Relaxed structures: SnGe3Si8

One point defect at a time was put into SnGe3Si8: Si vacancy (site 6 of 8); Ge vacancy (site 1 of 3); Ge vacancy (site 2 of 3). The perfect cell has 36 atoms. Its lattice was held, and the atoms relaxed.

SnGe3Si8 (P3m1), relaxed in PBE (GPAW):
{"group": "P3m1", "cell": {"a": 3.986, "c": 19.576}, "sites": [["Ge", "1a", 0, 0, 0.2571], ["Ge", "1a", 0, 0, 0.8688], ["Ge", "1b", "1/3", "2/3", 0.4223], ["Si", "1a", 0, 0, 0.3812], ["Si", "1a", 0, 0, 0.7444], ["Si", "1b", "1/3", "2/3", 0.0299], ["Si", "1b", "1/3", "2/3", 0.5468], ["Si", "1b", "1/3", "2/3", 0.9099], ["Si", "1c", "2/3", "1/3", 0.2159], ["Si", "1c", "2/3", "1/3", 0.5849], ["Si", "1c", "2/3", "1/3", 0.7062], ["Sn", "1c", "2/3", "1/3", 0.0826]]}

A neutral Si vacancy (site 6 of 8) in SnGe3Si8 (P3m1), 36-atom cell, relaxed in PBE (GPAW):
{"group": "P31m", "cell": {"a": 6.904, "c": 19.576}, "sites": [["Ge", "1a", 0, 0, 0.1317], ["Ge", "1a", 0, 0, 0.7275], ["Ge", "2b", "1/3", "2/3", 0.1318], ["Ge", "2b", "1/3", "2/3", 0.7397], ["Ge", "3c", 0, 0.6995, 0.5856], ["Si", "1a", 0, 0, 0.2579], ["Si", "2b", "1/3", "2/3", 0.2575], ["Si", "2b", "1/3", "2/3", 0.6158], ["Si", "3c", 0, 0.3283, 0.7776], ["Si", "3c", 0, 0.3343, 0.4195], ["Si", "3c", 0, 0.3344, 0.2967], ["Si", "3c", 0, 0.665, 0.9682], ["Si", "3c", 0, 0.6661, 0.0893], ["Si", "3c", 0, 0.671, 0.4588], ["Sn", "3c", 0, 0.33, 0.9126]]}

A neutral Ge vacancy (site 1 of 3) in SnGe3Si8 (P3m1), 36-atom cell, relaxed in PBE (GPAW):
{"group": "P31m", "cell": {"a": 6.904, "c": 19.576}, "sites": [["Ge", "1a", 0, 0, 0.7438], ["Ge", "2b", "1/3", "2/3", 0.1284], ["Ge", "2b", "1/3", "2/3", 0.7434], ["Ge", "3c", 0, 0.6659, 0.5754], ["Si", "1a", 0, 0, 0.2402], ["Si", "1a", 0, 0, 0.6176], ["Si", "2b", "1/3", "2/3", 0.2525], ["Si", "2b", "1/3", "2/3", 0.6178], ["Si", "3c", 0, 0.3291, 0.2871], ["Si", "3c", 0, 0.3294, 0.4102], ["Si", "3c", 0, 0.3345, 0.7862], ["Si", "3c", 0, 0.6651, 0.4493], ["Si", "3c", 0, 0.6712, 0.9801], ["Si", "3c", 0, 0.7044, 0.101], ["Sn", "3c", 0, 0.3336, 0.9217]]}

A neutral Ge vacancy (site 2 of 3) in SnGe3Si8 (P3m1), 36-atom cell, spin-polarized, relaxed in PBE (GPAW):
35
Lattice="0 -3.4518 5.9787 0 -3.4518 -5.9787 19.5764 0 0" pbc="T T T"
Si 12.02 -3.477 -5.759
Si 5.901 -4.454 -3.988
Si 8.345 -4.358 -3.988
Si 18.97 -2.353 -3.988
Si 12.02 -3.477 -2.217
Si 1.775 -5.724 -1.99
Si 8.926 -5.583 -1.974
Ge 14.451 -3.596 -2.008
Ge 2.612 -3.418 -1.995
Si 5.077 -3.358 -1.995
Si 15.245 -1.295 -2.009
Sn 17.886 -1.183 -2.005
Ge 2.612 -6.87 -0.001
Si 5.077 -6.81 -0.002
Si 15.245 -4.747 0.013
Sn 17.886 -4.635 0.008
Si 5.819 -4.505 0.016
Si 8.211 -4.425 0.021
Ge 11.342 -2.424 -0.033
Si 1.775 -2.272 -0.006
Si 18.98 -2.328 -0.008
Si 8.926 -2.131 -0.023
Ge 14.451 -0.144 0.011
Si 1.775 -5.727 1.991
Si 9.216 -5.44 1.991
Si 11.655 -3.984 1.991
Ge 14.258 -3.698 1.991
Ge 2.609 -3.403 1.991
Si 5.083 -3.327 1.991
Si 15.199 -1.358 1.991
Sn 17.858 -1.226 1.991
Si 5.819 -4.505 3.966
Si 8.211 -4.425 3.961
Ge 11.342 -2.424 4.015
Si 18.98 -2.328 3.989
